Crystal record: MgCd4ZnO6 (Pm)

MgCd4ZnO6 was built from Mg5ZnO6 (P-4m2; itself made from MgO by substitution) by replacing 80% of the Mg by Cd in an ordered pattern.

Method
Our DFT code relaxed the cell in HSE06, with our DFT code's soft PAW datasets, plane waves to 420 eV, Gaussian smearing of 0.02 eV, and energies, forces and stresses corrected to twice the k-points along each axis by r2SCAN's change. A copy was also relaxed with r2SCAN (our DFT code) and the machine-learned potential SevenNet-l3i5.

Computing times, on virtual CPUs of a shared AMD EPYC server
Method | k-points | One run
HSE06 (our DFT code) | 3×3×3 | 2 min on 1 CPU
r2SCAN (our DFT code) | 5×5×5 | 2.6 min on 1 CPU
PBEsol0 (our DFT code) | 3×3×3 | 2.2 min on 1 CPU
SevenNet-l3i5 | n/a | under 1 s on 1 CPU
One run is the wall time to compute the 12-atom cell from scratch, at fixed geometry with those k-points, plus any analysis of its bands, orbitals and charges, which differs between methods. Semilocal runs correct the energies, forces and stresses of HSE06 (our DFT code) and PBEsol0 (our DFT code) for a coarse k-mesh, and a single run's time leaves them out.

The HSE06 k-mesh is coarse, which can put its gap about 0.05 eV off.

Structure
data_MgCd4ZnO6
_symmetry_space_group_name_H-M 'Pm'
_symmetry_Int_Tables_number 6
_cell_length_a 5.959
_cell_length_b 6.063
_cell_length_c 5.977
_cell_angle_alpha 90
_cell_angle_beta 90.79
_cell_angle_gamma 90
loop_
_atom_site_label
_atom_site_fract_x
_atom_site_fract_y
_atom_site_fract_z
O1 0.4775 0.2495 0.7704
O2 0.0265 0 0.9902
O3 0.7374 0.5 0.2269
O4 0.0246 0 0.5126
O5 0.2605 0.5 0.2252
Cd1 0.0025 0.2494 0.247
Cd2 0.7478 0 0.7546
Cd3 0.4972 0.5 0.5034
Mg1 0.2548 0 0.7589
Zn1 0.4913 0.5 0.9934

Stability
At 0 K, HSE06 finds no imaginary vibration at the zone centre. Its HSE06 energy of mixing from Mg5ZnO6 and Cd5ZnO6 in the P-4m2 structure is +8 meV/atom.

Properties
Property | HSE06 | r2SCAN | SevenNet-l3i5
Band gap (eV) | 1.96 | 0.90 | n/a
Formation energy (eV/atom) | −1.314 | −1.426 | −1.275
Volume per atom (Å³) | 17.99 | 17.95 | 18.80
Bulk modulus (GPa) | n/a | n/a | 80

In HSE06 the gap is direct. The hybrid PBEsol0 in our DFT code disagrees on the band gap, giving 2.62 eV. mBEEF in the program VASP has no result, as its relaxation didn't settle in 14 steps.